Relaxed structures from a DFT study of S on O's site in TeO2 (P41212)

They can include metastable forms and reference structures, such as a clean host or a free molecule. Learned potentials proposed many of the starting structures, and made any amorphous part.

A periodic cell (O31STe16, charge -1, net moment 1 μB), relaxed in HSE06:
48
Lattice="-9.6885 0 0 0 -9.6885 0 -4.8443 -4.8443 7.7035" pbc="T T T"
Te -4.691 -9.556 0.006
O -7.633 -5.955 0.272
O -2.987 -5.907 0.536
O -8.025 -1.237 0.455
O -3.041 -1.076 0.592
O -4.182 -8.328 1.316
O -8.932 -3.673 1.339
O -4.133 -3.487 1.327
S -9.223 -8.279 1.616
Te -7.133 -6.916 1.803
Te -2.527 -7.081 1.924
Te -7.467 -2.324 1.886
Te -2.568 -2.251 1.972
O -5.952 -5.273 2.317
O -6.189 -10.364 2.424
O -11.036 -10.399 2.592
O -10.799 -5.724 2.56
O -8.602 -11.51 3.288
O -3.774 -11.456 3.324
O -3.674 -6.506 3.299
Te -5.074 -9.845 3.823
Te -4.903 -4.901 3.833
Te -9.831 -9.875 3.918
O -8.476 -6.648 4.009
Te -9.71 -5.159 4.004
O -6.628 -8.545 4.335
O -6.609 -3.674 4.28
O -11.449 -3.618 4.269
O -11.331 -8.434 4.353
O -5.566 -6.095 5.102
O -5.613 -10.952 5.238
O -10.439 -10.959 5.35
O -10.565 -5.964 5.479
Te -11.971 -12.288 5.72
Te -7.172 -12.312 5.713
Te -7.16 -7.409 5.714
Te -11.992 -7.427 5.785
O -13.274 -9.071 6.144
O -8.471 -8.96 6.236
O -13.343 -4.31 6.171
O -8.44 -4.234 6.244
O -10.883 -12.969 7.084
O -6.049 -12.918 7.063
O -5.929 -8.124 7.096
O -10.917 -8.033 7.203
Te -4.795 -4.879 7.525
Te -14.356 -9.569 7.593
Te -9.514 -9.512 7.697

A periodic cell (O31STe16, charge -2), relaxed in HSE06:
48
Lattice="-9.6885 0 0 0 -9.6885 0 -4.8443 -4.8443 7.7035" pbc="T T T"
Te -4.661 -4.708 0.037
O -7.603 -5.903 0.174
O -7.998 -1.211 0.461
O -2.992 -5.926 0.588
O -3.036 -1.024 0.613
O -4.221 -8.313 1.307
O -8.883 -3.676 1.318
O -4.075 -3.446 1.26
S -9.271 -8.224 1.575
Te -7.32 -6.681 1.907
Te -7.453 -2.316 1.891
Te -2.553 -7.136 1.955
Te -2.54 -2.216 1.968
O -5.828 -5.165 2.226
O -6.189 -10.366 2.439
O -11.031 -10.351 2.599
O -10.811 -5.823 2.602
O -8.604 -11.479 3.269
O -3.756 -11.451 3.316
O -3.68 -6.519 3.334
Te -5.094 -9.822 3.842
Te -4.872 -4.882 3.816
Te -9.816 -9.804 3.9
Te -9.632 -5.369 4.01
O -6.628 -3.641 4.214
O -11.298 -3.532 4.219
O -11.343 -8.397 4.33
O -6.626 -8.586 4.39
O -8.723 -7.023 4.386
O -5.65 -6.039 5.023
O -5.612 -10.978 5.228
O -10.424 -10.869 5.354
O -10.75 -5.866 5.467
Te -11.896 -12.255 5.666
Te -7.182 -12.323 5.675
Te -7.206 -7.501 5.805
Te -12.012 -7.429 5.792
O -13.298 -9.112 6.086
O -13.321 -4.318 6.149
O -8.446 -4.264 6.216
O -8.41 -9.052 6.273
O -10.825 -12.926 7.046
O -6.06 -12.949 7.01
O -5.886 -8.189 7.136
O -10.889 -8.051 7.162
Te -4.767 -4.875 7.505
Te -14.289 -9.631 7.6
Te -9.565 -14.369 7.689

A periodic cell (O31STe16, charge +1, net moment 1 μB), relaxed in HSE06:
48
Lattice="-9.6885 0 0 0 -9.6885 0 -4.8443 -4.8443 7.7035" pbc="T T T"
O -3.093 -5.97 0.467
O -8.002 -1.179 0.48
O -3.081 -1.163 0.505
O -7.893 -6.02 0.557
O -4.16 -3.565 1.331
O -4.162 -8.41 1.368
O -9.003 -3.567 1.393
S -9.334 -8.312 1.735
Te -2.616 -7.086 1.897
Te -7.439 -2.282 1.895
Te -2.615 -2.327 1.902
Te -7.116 -6.887 2.028
O -6.14 -10.386 2.425
O -10.892 -5.571 2.446
O -5.992 -5.296 2.364
O -11.016 -10.472 2.463
O -3.745 -11.503 3.312
O -8.555 -11.449 3.327
O -3.729 -6.522 3.291
O -8.259 -6.401 3.439
Te -9.883 -9.948 3.834
Te -5.004 -9.899 3.83
Te -9.835 -4.975 3.865
Te -4.915 -4.887 3.882
O -11.361 -8.581 4.345
O -6.573 -8.538 4.323
O -6.572 -3.665 4.316
O -11.476 -3.759 4.395
O -10.307 -6.169 5.229
O -5.522 -6.059 5.199
O -10.402 -11.027 5.272
O -5.533 -10.969 5.271
Te -7.127 -7.464 5.738
Te -11.908 -7.445 5.742
Te -11.985 -12.333 5.807
Te -7.122 -12.297 5.756
O -8.443 -9.005 6.196
O -8.454 -4.166 6.245
O -13.207 -9.007 6.285
O -13.325 -4.248 6.255
O -6.028 -12.934 7.138
O -5.98 -8.024 7.129
O -10.892 -12.88 7.209
O -10.824 -7.948 7.176
Te -4.813 -4.92 7.539
Te -9.53 -9.535 7.644
Te -9.517 -14.41 7.688
Te -14.347 -9.527 7.676

A periodic cell (O31STe16, charge +4), relaxed in DD-RSH-CAM:
48
Lattice="-9.6885 0 0 0 -9.6885 0 -4.8443 -4.8443 7.7035" pbc="T T T"
Te -9.429 -4.684 0.118
Te -4.7 -4.698 0.099
O -3.028 -0.99 0.536
O -7.995 -6.068 0.625
O -3.11 -5.859 0.635
O -8.239 -1.028 1.044
O -4.234 -8.235 1.309
O -4.092 -3.469 1.388
S -8.947 -9.435 1.526
O -8.966 -3.584 1.532
Te -2.638 -2.249 1.816
Te -2.642 -7.059 1.954
Te -7.196 -6.89 2.074
O -10.272 -9.922 2.295
Te -7.34 -2.391 2.299
O -6.037 -5.372 2.404
O -10.97 -5.643 2.513
O -6.091 -10.514 2.587
O -3.522 -11.294 3.3
O -8.457 -6.588 3.361
O -3.766 -6.494 3.377
O -8.463 -11.449 3.644
Te -4.791 -4.876 3.754
Te -4.988 -9.87 3.931
Te -9.89 -5.037 3.893
Te -9.731 -9.74 4.211
O -6.641 -3.437 4.152
O -11.448 -3.752 4.326
O -6.569 -8.577 4.409
O -11.34 -8.612 4.451
O -5.714 -5.776 5.125
O -10.495 -11.022 5.28
O -5.5 -10.988 5.303
O -10.366 -6.187 5.267
Te -11.998 -12.336 5.7
Te -7.202 -12.169 5.662
Te -7.251 -7.632 5.827
Te -11.871 -7.48 5.866
O -13.407 -4.431 5.968
O -8.498 -4.02 6.202
O -8.427 -9.13 6.344
O -13.154 -8.981 6.441
O -6.042 -13.052 6.906
Te -5.181 -5.028 6.918
O -11.003 -12.938 7.132
O -10.707 -7.977 7.208
O -6.029 -7.978 7.152
Te -9.536 -14.26 7.652

A periodic cell (O31STe16, charge +3, net moment 1 μB), relaxed in DD-RSH-CAM:
48
Lattice="-9.6885 0 0 0 -9.6885 0 -4.8443 -4.8443 7.7035" pbc="T T T"
Te -4.678 -4.691 0.041
Te -9.461 -4.65 0.078
O -3.069 -5.981 0.527
O -3.05 -1.062 0.538
O -7.982 -6.054 0.624
O -8.065 -1.003 0.901
S -8.559 -9.291 1.31
O -4.182 -8.324 1.368
O -4.08 -3.583 1.381
O -8.969 -3.53 1.464
Te -2.622 -7.06 1.944
Te -2.543 -2.166 1.941
Te -7.162 -6.827 2.084
Te -7.342 -2.403 2.306
O -6.098 -5.253 2.428
O -11.004 -10.343 2.523
O -11.005 -5.584 2.513
O -6.163 -10.484 2.62
O -3.711 -11.419 3.326
O -8.483 -6.58 3.325
O -3.816 -6.44 3.29
O -8.578 -11.465 3.524
Te -4.763 -4.793 3.699
Te -4.987 -9.877 3.917
Te -9.901 -5.015 3.886
Te -9.968 -9.849 3.963
O -6.648 -3.346 4.157
O -11.405 -3.688 4.348
O -11.454 -8.545 4.428
O -6.532 -8.494 4.362
O -5.684 -5.673 5.106
O -10.521 -10.978 5.337
O -10.381 -6.156 5.255
O -5.555 -10.896 5.351
Te -7.206 -12.123 5.696
Te -11.959 -12.313 5.764
Te -7.25 -7.642 5.818
Te -11.892 -7.465 5.872
O -13.348 -4.423 5.949
O -8.381 -9.13 6.289
O -8.416 -4.045 6.258
O -13.148 -8.995 6.419
O -5.98 -12.971 6.889
Te -5.142 -4.972 6.896
O -5.95 -7.981 7.088
O -10.937 -12.94 7.159
O -10.689 -7.981 7.175
Te -9.473 -14.318 7.681

A periodic cell (O31STe16, charge +2), relaxed in DD-RSH-CAM:
48
Lattice="-9.6885 0 0 0 -9.6885 0 -4.8443 -4.8443 7.7035" pbc="T T T"
Te -9.446 -4.651 0.038
Te -4.691 -4.691 0.015
O -7.913 -6.003 0.545
O -3.103 -6.001 0.52
O -3.075 -1.122 0.551
O -7.97 -0.931 0.874
S -8.594 -9.189 1.386
O -4.16 -8.383 1.387
O -4.121 -3.588 1.365
O -8.948 -3.493 1.392
Te -2.659 -7.056 1.963
Te -7.147 -6.867 1.995
Te -2.59 -2.229 1.964
Te -7.387 -2.297 2.174
O -11.029 -5.555 2.507
O -6.176 -5.223 2.453
O -11.112 -10.412 2.591
O -6.171 -10.435 2.63
O -8.525 -6.628 3.197
O -3.783 -11.487 3.33
O -3.868 -6.448 3.266
O -8.596 -11.459 3.465
Te -9.869 -5.038 3.848
Te -4.885 -4.789 3.758
Te -9.947 -9.876 3.905
Te -4.977 -9.892 3.928
O -6.607 -3.401 4.23
O -11.458 -8.515 4.392
O -6.504 -8.494 4.382
O -11.345 -3.701 4.375
O -10.336 -6.169 5.231
O -5.661 -5.739 5.173
O -10.499 -10.973 5.329
O -5.544 -10.895 5.377
Te -7.166 -12.169 5.731
Te -11.914 -12.316 5.775
Te -7.216 -7.607 5.815
Te -11.893 -7.441 5.823
O -13.324 -4.387 6.03
O -8.38 -9.09 6.297
O -8.373 -4.089 6.292
O -13.183 -8.966 6.354
O -5.963 -12.942 6.993
O -5.959 -7.991 7.111
Te -5.059 -4.927 7.05
O -10.867 -12.913 7.165
O -10.731 -7.984 7.156
Te -9.468 -14.349 7.689

A periodic cell (O31STe16, charge +1, net moment 1 μB), relaxed in DD-RSH-CAM:
48
Lattice="-9.6885 0 0 0 -9.6885 0 -4.8443 -4.8443 7.7035" pbc="T T T"
Te -4.643 -9.535 0.007
O -3.073 -5.993 0.512
O -7.858 -5.892 0.543
O -8.034 -1.112 0.603
O -3.074 -1.114 0.575
O -4.161 -8.379 1.372
O -4.092 -3.562 1.352
O -9.033 -3.537 1.399
S -8.876 -8.729 1.532
Te -2.625 -7.071 1.945
Te -7.118 -6.772 1.991
Te -7.494 -2.254 1.973
Te -2.602 -2.251 1.966
O -6.081 -5.199 2.421
O -6.203 -10.407 2.515
O -10.953 -5.586 2.49
O -11.111 -10.428 2.626
O -3.81 -11.495 3.308
O -3.795 -6.481 3.253
O -8.399 -6.449 3.288
O -8.623 -11.469 3.366
Te -9.928 -9.93 3.942
Te -5.034 -9.906 3.852
Te -9.856 -4.998 3.855
Te -4.912 -4.844 3.866
O -11.426 -8.539 4.41
O -6.555 -8.528 4.353
O -11.433 -3.734 4.386
O -6.552 -3.598 4.358
O -10.31 -6.156 5.22
O -5.585 -5.984 5.15
O -10.486 -11.045 5.342
O -5.561 -10.937 5.298
Te -11.953 -12.337 5.792
Te -7.124 -12.254 5.765
Te -7.143 -7.524 5.769
Te -11.886 -7.431 5.806
O -13.375 -4.343 6.111
O -8.355 -9.03 6.297
O -13.194 -8.936 6.338
O -8.399 -4.119 6.317
O -5.979 -12.923 7.099
O -5.941 -7.994 7.099
O -10.909 -12.949 7.177
O -10.74 -7.977 7.153
Te -4.942 -4.907 7.328
Te -14.316 -9.496 7.695
Te -9.487 -9.51 7.701

A periodic cell (O31STe16), relaxed in DD-RSH-CAM:
48
Lattice="-9.6885 0 0 0 -9.6885 0 -4.8443 -4.8443 7.7035" pbc="T T T"
O -3.101 -5.949 0.527
O -7.793 -5.825 0.538
O -7.99 -1.167 0.497
O -3.089 -1.099 0.563
O -4.176 -8.37 1.341
O -9.016 -3.529 1.347
O -4.142 -3.518 1.327
S -9.293 -8.285 1.665
Te -2.613 -7.073 1.912
Te -7.463 -2.273 1.889
Te -2.615 -2.263 1.926
Te -7.199 -6.862 1.961
O -6.169 -10.404 2.446
O -5.987 -5.333 2.393
O -10.915 -5.586 2.467
O -11.033 -10.487 2.575
O -8.573 -11.483 3.288
O -3.773 -11.473 3.292
O -3.713 -6.511 3.289
O -8.3 -6.351 3.372
Te -5.047 -9.907 3.825
Te -9.87 -9.957 3.905
Te -9.853 -4.993 3.858
Te -4.942 -4.928 3.885
O -6.581 -8.565 4.344
O -6.581 -3.712 4.329
O -11.396 -8.588 4.374
O -11.472 -3.775 4.393
O -5.573 -10.994 5.224
O -10.32 -6.182 5.192
O -5.549 -6.12 5.151
O -10.45 -11.099 5.283
Te -7.128 -12.322 5.726
Te -11.902 -7.457 5.739
Te -7.087 -7.483 5.748
Te -11.966 -12.343 5.778
O -13.324 -4.28 6.233
O -13.219 -8.975 6.273
O -8.389 -8.993 6.286
O -8.475 -4.148 6.267
O -6.042 -12.949 7.066
O -10.806 -7.979 7.133
O -5.95 -8.04 7.098
O -10.922 -12.923 7.187
Te -4.765 -4.867 7.57
Te -9.517 -14.381 7.699
Te -14.295 -9.527 7.672
Te -9.499 -9.501 7.679

A periodic cell (O31STe16, charge -1, net moment 1 μB), relaxed in DD-RSH-CAM:
48
Lattice="-9.6885 0 0 0 -9.6885 0 -4.8443 -4.8443 7.7035" pbc="T T T"
Te -4.693 -9.51 -0.001
Te -4.638 -4.641 0.004
O -7.64 -5.908 0.338
O -8.023 -1.212 0.474
O -2.976 -5.851 0.585
O -3.075 -1.031 0.631
O -4.19 -8.271 1.266
O -8.925 -3.639 1.299
O -4.134 -3.456 1.314
S -9.198 -8.27 1.612
Te -7.096 -6.911 1.811
Te -2.543 -7.052 1.926
Te -7.491 -2.299 1.886
Te -2.603 -2.211 1.976
O -5.932 -5.295 2.324
O -6.232 -10.378 2.454
O -11.072 -10.396 2.621
O -10.813 -5.766 2.588
O -8.642 -11.503 3.25
O -3.812 -11.427 3.299
O -3.675 -6.481 3.286
Te -5.112 -9.868 3.825
Te -4.91 -4.932 3.838
Te -9.858 -9.899 3.915
O -8.519 -6.653 3.996
Te -9.719 -5.214 4.003
O -6.61 -3.717 4.302
O -11.499 -3.605 4.259
O -6.632 -8.571 4.358
O -11.304 -8.445 4.375
O -5.566 -6.133 5.065
O -5.633 -10.979 5.21
O -10.466 -10.98 5.317
O -10.597 -5.976 5.463
Te -7.159 -12.353 5.709
Te -11.971 -12.296 5.7
Te -7.114 -7.454 5.744
Te -11.961 -7.454 5.789
O -13.232 -9.089 6.172
O -13.328 -4.307 6.186
O -8.431 -8.946 6.277
O -8.432 -4.227 6.258
O -10.87 -12.964 7.039
O -6.029 -12.935 7.032
O -5.882 -8.15 7.044
O -10.881 -8.047 7.177
Te -4.764 -4.862 7.529
Te -14.301 -9.576 7.598

A periodic cell (O31STe16, charge -2), relaxed in DD-RSH-CAM:
48
Lattice="-9.6885 0 0 0 -9.6885 0 -4.8443 -4.8443 7.7035" pbc="T T T"
Te -4.642 -4.684 0.041
O -7.614 -5.874 0.213
O -8.002 -1.189 0.482
O -2.991 -5.873 0.635
O -3.066 -0.986 0.649
O -4.082 -3.421 1.244
O -4.215 -8.269 1.272
O -8.875 -3.638 1.267
S -9.261 -8.227 1.568
Te -7.308 -6.668 1.909
Te -7.48 -2.291 1.889
Te -2.57 -7.105 1.955
Te -2.577 -2.184 1.969
O -5.831 -5.177 2.244
O -6.222 -10.375 2.466
O -11.063 -10.366 2.629
O -10.815 -5.863 2.634
O -8.636 -11.474 3.237
O -3.788 -11.429 3.293
O -3.687 -6.493 3.313
Te -5.126 -9.839 3.841
Te -4.886 -4.897 3.819
Te -9.844 -9.83 3.901
Te -9.629 -5.42 4.009
O -6.624 -3.666 4.237
O -11.323 -3.546 4.23
O -11.33 -8.418 4.349
O -6.623 -8.606 4.415
O -8.719 -7.035 4.383
O -5.66 -6.061 4.992
O -5.63 -10.996 5.201
O -10.445 -10.894 5.327
O -10.743 -5.906 5.448
Te -11.888 -12.275 5.66
Te -7.163 -12.348 5.678
Te -11.984 -7.453 5.791
Te -7.182 -7.528 5.81
O -13.269 -9.111 6.107
O -13.297 -4.317 6.168
O -8.43 -4.247 6.248
O -8.394 -9.036 6.303
O -6.029 -12.965 6.976
O -10.808 -12.925 7.016
O -5.866 -8.214 7.081
O -10.866 -8.069 7.136
Te -4.732 -4.848 7.508
Te -14.258 -9.619 7.594
Te -9.556 -14.333 7.693

A periodic cell (O31STe16, charge +1, net moment 1 μB), relaxed in DD-RSH-CAM:
48
Lattice="-9.6885 0 0 0 -9.6885 0 -4.8443 -4.8443 7.7035" pbc="T T T"
O -3.105 -5.937 0.501
O -8.01 -1.155 0.514
O -3.107 -1.141 0.539
O -7.89 -5.97 0.577
O -4.157 -8.377 1.34
O -4.168 -3.547 1.304
O -8.992 -3.538 1.361
S -9.332 -8.344 1.746
Te -2.642 -7.059 1.898
Te -7.46 -2.26 1.9
Te -2.655 -2.315 1.903
Te -7.145 -6.839 2.026
O -6.008 -5.297 2.392
O -11.056 -10.507 2.494
O -6.176 -10.396 2.455
O -10.907 -5.592 2.471
O -3.787 -11.498 3.282
O -8.581 -11.442 3.3
O -3.754 -6.497 3.264
O -8.283 -6.381 3.416
Te -9.911 -9.978 3.819
Te -5.034 -9.922 3.828
Te -9.855 -4.993 3.865
Te -4.93 -4.9 3.885
O -6.557 -8.549 4.344
O -6.561 -3.689 4.346
O -11.335 -8.606 4.36
O -11.466 -3.788 4.42
O -10.415 -11.05 5.239
O -5.553 -10.991 5.244
O -10.312 -6.19 5.199
O -5.529 -6.074 5.17
Te -11.873 -7.468 5.728
Te -7.099 -7.484 5.742
Te -11.964 -12.36 5.802
Te -7.096 -12.323 5.765
O -8.408 -8.994 6.224
O -13.179 -8.986 6.302
O -13.301 -4.247 6.294
O -8.426 -4.158 6.279
O -5.989 -12.951 7.114
O -10.793 -7.961 7.137
O -5.946 -8.032 7.097
O -10.866 -12.887 7.177
Te -4.792 -4.915 7.55
Te -9.507 -9.514 7.633
Te -9.499 -14.387 7.692
Te -14.316 -9.501 7.668

A periodic cell (O31STe16, charge +1, atomic moments summing to 0.8 μB), relaxed in r2SCAN:
48
Lattice="-9.6885 0 0 0 -9.6885 0 -4.8443 -4.8443 7.7035" pbc="T T T"
O -3.085 -5.968 0.464
O -7.983 -1.18 0.47
O -3.071 -1.164 0.508
O -7.872 -5.999 0.55
O -4.172 -3.564 1.333
O -4.179 -8.414 1.37
O -9.01 -3.564 1.394
S -9.252 -8.325 1.717
Te -2.609 -7.102 1.897
Te -7.415 -2.294 1.889
Te -2.596 -2.344 1.907
Te -7.114 -6.916 2.023
O -6.142 -10.369 2.422
O -10.891 -5.567 2.442
O -6.004 -5.297 2.365
O -11.012 -10.466 2.47
O -8.552 -11.463 3.326
O -3.748 -11.516 3.316
O -3.737 -6.533 3.297
O -8.257 -6.395 3.446
Te -9.862 -9.938 3.848
Te -4.99 -9.883 3.828
Te -9.824 -4.955 3.864
Te -4.903 -4.87 3.881
O -11.368 -8.574 4.33
O -6.583 -8.532 4.322
O -6.588 -3.662 4.315
O -11.496 -3.761 4.393
O -10.294 -6.168 5.229
O -5.516 -6.059 5.2
O -10.396 -11.035 5.285
O -5.523 -10.965 5.275
Te -11.922 -7.428 5.733
Te -7.149 -7.444 5.741
Te -12.006 -12.319 5.809
Te -7.141 -12.275 5.759
O -8.446 -9.015 6.195
O -8.453 -4.178 6.247
O -13.212 -9.015 6.276
O -13.329 -4.262 6.255
O -6.028 -12.918 7.141
O -5.987 -8.015 7.133
O -10.897 -12.871 7.212
O -10.827 -7.939 7.173
Te -4.832 -4.939 7.548
Te -9.549 -9.551 7.644
Te -9.539 -14.433 7.69
Te -14.362 -9.541 7.674

A periodic cell (O31STe16, charge +1, atomic moments summing to 0.8 μB), relaxed in r2SCAN:
48
Lattice="-9.6885 0 0 0 -9.6885 0 -4.8443 -4.8443 7.7035" pbc="T T T"
O -3.081 -5.968 0.464
O -7.982 -1.181 0.464
O -3.07 -1.166 0.508
O -7.862 -5.993 0.552
O -4.176 -3.565 1.335
O -4.175 -8.415 1.372
O -9.011 -3.563 1.394
S -9.309 -8.309 1.722
Te -2.604 -7.1 1.898
Te -7.418 -2.292 1.887
Te -2.603 -2.346 1.909
Te -7.1 -6.911 2.025
O -6.149 -10.368 2.421
O -10.893 -5.562 2.441
O -5.997 -5.29 2.365
O -11.024 -10.471 2.476
O -8.559 -11.462 3.323
O -3.758 -11.522 3.315
O -3.732 -6.533 3.298
O -8.258 -6.39 3.437
Te -9.87 -9.944 3.846
Te -4.993 -9.883 3.828
Te -9.821 -4.96 3.862
Te -4.905 -4.875 3.883
O -11.363 -8.572 4.332
O -6.582 -8.532 4.318
O -6.59 -3.663 4.312
O -11.498 -3.764 4.392
O -10.291 -6.168 5.232
O -5.513 -6.06 5.208
O -10.4 -11.036 5.289
O -5.527 -10.961 5.276
Te -11.918 -7.428 5.738
Te -7.144 -7.448 5.741
Te -12.004 -12.323 5.81
Te -7.14 -12.279 5.756
O -8.442 -9.018 6.196
O -13.323 -4.263 6.25
O -8.448 -4.184 6.245
O -13.21 -9.017 6.275
O -6.026 -12.915 7.138
O -5.983 -8.015 7.133
O -10.893 -12.871 7.212
O -10.823 -7.941 7.175
Te -4.823 -4.929 7.545
Te -9.545 -9.553 7.645
Te -9.532 -14.431 7.689
Te -14.354 -9.546 7.677
